Relaxed structures: SrLa2RuO6

One point defect at a time was put into SrLa2RuO6: O vacancy; La vacancy. The perfect cell has 30 atoms. Its lattice was held, and the atoms relaxed.

A neutral O vacancy in SrLa2RuO6 (R-3), 30-atom cell, spin-polarized, relaxed in HSE06:
29
Lattice="-6.0944 0 0 3.0472 -5.2779 0 0 0 13.7341" pbc="T T T"
O -2.132 -3.935 1.106
O -5.245 -1.455 1.179
O -1.563 -0.017 1.164
La 0.113 -3.55 1.903
Sr -2.981 -1.806 2.063
La 0.023 -0.049 3.104
O -4.112 -3.367 3.462
O -0.745 -5.194 3.713
O -1.149 -2.147 3.682
Ru -0.291 -3.531 4.873
La -3.223 -1.698 5.775
O 0.567 -2.047 5.868
O 0.652 -4.82 6.019
Sr 2.921 -5.249 6.781
O -3.688 -3.191 7.86
O -1.484 -1.589 7.851
La 0.021 -3.464 8.019
O -4.172 -0.379 8.072
Ru -3.056 -1.705 9.012
O -1.94 -3.065 10.108
O -2.328 -0.145 10.138
O -4.712 -2.028 10.179
La -2.946 -5.252 10.48
Sr 0.074 -3.514 11.67
La -2.973 -1.758 12.003
O -1.392 -5.275 12.424
O -3.763 -3.9 12.456
O -0.71 -1.364 12.499
Ru -6.019 -0.01 13.685

A neutral O vacancy in SrLa2RuO6 (R-3), 30-atom cell, spin-polarized, relaxed in PBEsol:
29
Lattice="-6.0808 0 0 3.0404 -5.2662 0 0 0 13.543" pbc="T T T"
Ru 2.974 -5.237 -0.001
O -1.754 -0.048 1.136
O -2.392 -3.82 1.209
O 0.69 -1.374 1.217
La -0.133 -3.502 1.722
Sr -3.191 -1.738 2.149
La -0.226 -0.013 3.117
O 1.615 -3.304 3.372
O -0.92 -5.116 3.68
O -1.277 -2.183 3.7
Ru -0.111 -3.599 4.699
O 1.106 -4.905 5.597
O 0.775 -2.17 5.787
La -2.947 -1.724 5.775
Sr -5.937 -0.063 6.694
O -3.803 -0.405 7.701
La 0.268 -3.49 7.785
O -3.454 -3.283 7.771
O -1.238 -1.606 7.848
Ru -2.912 -1.735 8.907
O -4.673 -1.952 9.966
O -2.336 -0.124 10.03
O -1.986 -3.08 10.096
La -3.009 -5.236 10.409
Sr 0.014 -3.484 11.417
La -3.03 -1.716 11.896
O 2.193 -3.858 12.335
O -0.751 -1.392 12.318
O -1.445 -5.183 12.39

A neutral O vacancy in SrLa2RuO6 (R-3), 30-atom cell, spin-polarized, relaxed in r2SCAN:
29
Lattice="-6.1173 0 0 3.0586 -5.2977 0 0 0 13.6605" pbc="T T T"
O 1.481 -5.281 1.144
O -2.118 -3.9 1.109
O -5.247 -1.449 1.134
La 0.104 -3.53 1.902
Sr -2.987 -1.781 2.028
La -6.086 -0.003 3.067
O -4.089 -3.323 3.504
O -0.736 -5.217 3.676
O -1.156 -2.123 3.681
Ru -0.297 -3.561 4.854
La -3.217 -1.759 5.69
O 0.573 -2.104 5.858
O 0.649 -4.872 5.977
Sr 2.941 -5.285 6.7
O -3.67 -3.239 7.819
O -1.461 -1.577 7.844
La 0.031 -3.494 8.02
O -4.216 -0.394 8.042
Ru -3.07 -1.719 8.965
O -1.936 -3.094 10.066
O -4.756 -2.076 10.112
O -2.363 -0.123 10.08
La -2.974 -5.292 10.38
Sr 0.059 -3.531 11.645
La -2.993 -1.77 11.942
O -3.796 -3.915 12.411
O -0.734 -1.378 12.419
O -4.469 -0.002 12.37
Ru -6.047 0 13.602

A neutral La vacancy in SrLa2RuO6 (R-3), 30-atom cell, spin-polarized, relaxed in HSE06:
29
Lattice="-6.0944 0 0 3.0472 -5.2779 0 0 0 13.7341" pbc="T T T"
Ru 0 0 0.074
O -2.333 -3.912 1.336
La 0 -3.519 1.294
O -5.269 -1.301 1.336
O -1.54 -0.065 1.336
Sr -3.047 -1.759 2.141
La 0 0 3.293
O -0.595 -5.019 3.461
O 1.597 -3.284 3.461
O -1.002 -2.253 3.461
Ru 0 -3.519 4.575
O 1.011 -4.772 5.678
O -1.591 -3.767 5.678
O 0.58 -2.016 5.678
La -3.047 -1.759 5.852
Sr 0 0 7.16
La 0 -3.519 7.798
O -3.774 -3.112 7.762
O -1.513 -1.712 7.762
O -3.855 -0.454 7.762
Ru -3.047 -1.759 9.037
O -1.973 -2.876 10.136
O -4.552 -2.131 10.136
O -2.617 -0.271 10.136
Sr 0 -3.519 11.373
La -3.047 -1.759 12.05
O -1.32 -5.143 12.918
O 2.067 -3.85 12.918
O -0.746 -1.563 12.918

A neutral La vacancy in SrLa2RuO6 (R-3), 30-atom cell, spin-polarized, relaxed in PBEsol:
29
Lattice="-6.0808 0 0 3.0404 -5.2662 0 0 0 13.543" pbc="T T T"
Ru 0 0 0.095
La 0 -3.511 1.286
O -2.315 -3.911 1.351
O -5.27 -1.306 1.351
O -1.537 -0.049 1.351
Sr -3.04 -1.755 2.067
La 0 0 3.3
O -0.582 -5.039 3.416
O 1.614 -3.251 3.416
O -1.032 -2.243 3.416
Ru 0 -3.511 4.519
O 1.04 -4.77 5.605
O -1.611 -3.782 5.605
O 0.57 -1.98 5.605
La -3.04 -1.755 5.706
Sr 0 0 7.087
O -3.774 -3.102 7.615
O -1.508 -1.717 7.615
O -3.84 -0.447 7.615
La 0 -3.511 7.711
Ru -3.04 -1.755 8.875
O -1.949 -2.888 9.979
O -4.567 -2.134 9.979
O -2.605 -0.244 9.979
Sr 0 -3.511 11.239
La -3.04 -1.755 11.864
O -1.289 -5.14 12.75
O 2.056 -3.813 12.75
O -0.766 -1.58 12.75

A neutral La vacancy in SrLa2RuO6 (R-3), 30-atom cell, spin-polarized, relaxed in r2SCAN:
29
Lattice="-6.1173 0 0 3.0586 -5.2977 0 0 0 13.6605" pbc="T T T"
Ru 0 0 0.092
O -2.336 -3.934 1.349
La 0 -3.532 1.282
O -5.298 -1.307 1.349
O -1.542 -0.056 1.349
Sr -3.059 -1.766 2.092
La 0 0 3.341
O -0.581 -5.066 3.45
O 1.619 -3.268 3.45
O -1.038 -2.262 3.45
Ru 0 -3.532 4.56
O 1.05 -4.791 5.644
O -1.615 -3.812 5.644
O 0.565 -1.993 5.644
La -3.059 -1.766 5.756
Sr 0 0 7.162
O -3.797 -3.116 7.69
O -1.52 -1.73 7.69
O -3.859 -0.451 7.69
La 0 -3.532 7.799
Ru -3.059 -1.766 8.958
O -1.971 -2.907 10.061
O -4.591 -2.137 10.061
O -2.614 -0.253 10.061
Sr 0 -3.532 11.33
La -3.059 -1.766 11.979
O -1.303 -5.16 12.859
O 2.062 -3.846 12.859
O -0.759 -1.59 12.859
